Crystal record: V2MnNi3Ga2 (Pn-3m)

This crystal was derived from VMn2Ga (Fm-3m) by replacing 75% of the Mn by Ni in an ordered pattern.

r2SCAN: meta-GGA DFT (VASP), gave the structure
PBEsol: plane-wave DFT (VASP), relaxed for itself
SevenNet-0: machine-learned potential, relaxed for itself
BEEF-vdW: plane-wave DFT (VASP), at the r2SCAN geometry

Computing times, on virtual CPUs of a shared Intel Xeon server
Method | k-points | One run
r2SCAN (VASP) | 6×6×6 | 2.6 min on 12 CPUs
PBEsol (VASP) | 6×6×6 | 1.8 min on 4 CPUs
BEEF-vdW (VASP) | 6×6×6 | 6.5 min on 2 CPUs
SevenNet-0 | n/a | 1.2 s on 1 CPU
One run is the wall time to compute the 16-atom cell from scratch, at fixed geometry with those k-points, plus any analysis of its bands, orbitals and charges, which differs between methods.

The properties listed below are for a state with no moment on Mn or Ni. The formation energy's elemental references include antiferromagnetic fcc Mn. Optical values are for the mean permittivity over polarisations, from direct transitions, broadened by 0.1 eV or more, and lack excitons, local fields and phonons. They have a k-mesh of their own (8×8×8), which can leave them a few per cent off. Free electrons have Gaussian fillings of 0.2 eV here, and an assumed damping of 0.1 eV. In tests on known metals, the reflectance of orange or red light was typically 5 points off, but up to 30 in coloured ones such as copper and gold. In tests on known crystals, the index and extinction at 193 nm were typically 0.1 off, and at times 0.6. BEEF-vdW is a GGA with nonlocal correlation for dispersion forces, fitted with surface chemistry in mind. The density of states is a broadened average over interpolated bands, and can be 20% or more from the value at the Fermi level itself. A review of the runs doubts the formation energy from r2SCAN (VASP), as a missing or small moment may come from starting with too little spin, or none.

Formation energy (eV/atom): r2SCAN gives −0.261, PBEsol gives −0.308, SevenNet-0 gives −0.290
Volume per atom (Å³): r2SCAN gives 11.79, PBEsol gives 11.66, SevenNet-0 gives 12.07
Reflectance at 589 nm (%): r2SCAN gives 55.9, PBEsol gives 56.0
Refractive index at 589 nm: r2SCAN gives 4.67, PBEsol gives 4.41
Extinction coefficient at 193 nm: r2SCAN gives 1.83, PBEsol gives 1.91
Bulk modulus (GPa): SevenNet-0 gives 165
Density of states within 0.4 eV of E_F (states/eV per atom): r2SCAN gives 0.78, PBEsol gives 0.94, BEEF-vdW gives 0.93

It has no band gap in r2SCAN, and the states at the Fermi level are mainly Ni d and V d.

At 0 K, SevenNet-0 finds it unstable, with imaginary vibration at the zone centre (down to 77i cm⁻¹). Its r2SCAN energy of mixing from VMn2Ga and VNi2Ga in the Fm-3m structure is +59 meV/atom.

{"space_group": "Pn-3m (No. 224, origin choice 1)", "abc_angstrom": [5.735, 5.735, 5.735], "angles": [90, 90, 90], "sites": [["V", "4b", 0.25, 0.25, 0.25], ["Ni", "6d", 0, 0, 0.5], ["Mn", "2a", 0, 0, 0], ["Ga", "4c", 0.25, 0.25, 0.75]]}